Relaxed structures: Fe4CoGa

Films of Fe4CoGa were cut with (110) or (101) faces. Each has the bulk's composition, and bare surfaces. The in-plane lattice was held at the bulk's, and all atoms relaxed.

The (110) surface of Fe4CoGa (P4/mmm), 8.1 Å film, spin-polarized, relaxed in r2SCAN:
24
Lattice="8.1895 0 0 0 4.1796 0 0 0 19.0607" pbc="T T F"
Ga 4.095 0 5.947
Fe 1.33 0 6.413
Fe 6.86 0 6.413
Fe 2.732 2.09 6.49
Fe 5.458 2.09 6.49
Co 0 2.09 6.623
Fe 2.723 0 8.323
Fe 5.467 0 8.323
Co 0 0 8.483
Fe 1.373 2.09 8.545
Fe 6.816 2.09 8.545
Ga 4.095 2.09 8.626
Ga 4.095 0 10.434
Fe 1.373 0 10.516
Fe 6.816 0 10.516
Co 0 2.09 10.578
Fe 2.723 2.09 10.738
Fe 5.467 2.09 10.738
Co 0 0 12.438
Fe 2.732 0 12.57
Fe 5.458 0 12.57
Fe 1.33 2.09 12.648
Fe 6.86 2.09 12.648
Ga 4.095 2.09 13.113

The (110) surface of Fe4CoGa (P4/mmm), 8.1 Å film, spin-polarized, relaxed in PBEsol:
24
Lattice="8.2886 0 0 0 4.039 0 0 0 19.0607" pbc="T T F"
Ga 4.144 0 6.116
Fe 1.348 0 6.469
Fe 6.941 0 6.469
Fe 2.753 2.019 6.616
Fe 5.536 2.019 6.616
Co 0 2.019 6.681
Fe 2.719 0 8.352
Fe 5.569 0 8.352
Co 0 0 8.501
Fe 1.39 2.019 8.574
Ga 4.144 2.019 8.636
Fe 6.898 2.019 8.574
Ga 4.144 0 10.424
Fe 1.39 0 10.486
Fe 6.898 0 10.486
Co 0 2.019 10.56
Fe 2.719 2.019 10.709
Fe 5.569 2.019 10.709
Co 0 0 12.38
Fe 2.753 0 12.445
Fe 5.536 0 12.445
Fe 1.348 2.019 12.592
Fe 6.941 2.019 12.592
Ga 4.144 2.019 12.945

The (101) surface of Fe4CoGa (P4/mmm), 10.8 Å film, spin-polarized, relaxed in r2SCAN:
24
Lattice="8.7056 0 0 0 2.9554 0 0 0 22.9077" pbc="T T F"
Fe 5.661 0 6.46
Fe 0.788 1.478 6.524
Ga 3.6 1.478 6.899
Co 7.863 0 7.43
Fe 1.837 0 8.092
Fe 6.097 1.478 8.312
Fe 4.301 0 9.042
Fe 8.696 1.478 9.18
Ga 2.542 1.478 10.011
Co 6.902 0 10.124
Fe 0.762 0 10.999
Fe 5.097 1.478 10.962
Fe 3.318 0 11.908
Fe 7.689 1.478 11.945
Co 5.884 0 12.784
Ga 1.538 1.478 12.896
Fe 4.09 1.478 13.728
Fe 8.485 0 13.866
Fe 6.689 1.478 14.596
Fe 2.243 0 14.816
Co 4.922 0 15.477
Ga 0.48 1.478 16.008
Fe 7.125 0 16.448
Fe 3.293 1.478 16.384

The (101) surface of Fe4CoGa (P4/mmm), 10.8 Å film, spin-polarized, relaxed in PBEsol:
24
Lattice="8.7669 0 0 0 2.856 0 0 0 22.9077" pbc="T T F"
Fe 5.583 0 6.596
Fe 0.773 1.428 6.612
Ga 3.537 1.428 7.069
Co 7.826 0 7.474
Fe 1.738 0 8.167
Fe 6.08 1.428 8.4
Fe 4.31 0 9.113
Fe 8.705 1.428 9.221
Ga 2.524 1.428 10.053
Co 6.932 0 10.162
Fe 0.725 0 11
Fe 5.107 1.428 10.963
Fe 3.384 0 11.908
Fe 7.769 1.428 11.945
Co 5.944 0 12.746
Ga 1.585 1.428 12.855
Fe 4.171 1.428 13.687
Fe 8.566 0 13.795
Fe 6.795 1.428 14.507
Fe 2.371 0 14.74
Co 5.05 0 15.434
Ga 0.572 1.428 15.838
Fe 7.293 0 16.312
Fe 3.336 1.428 16.296
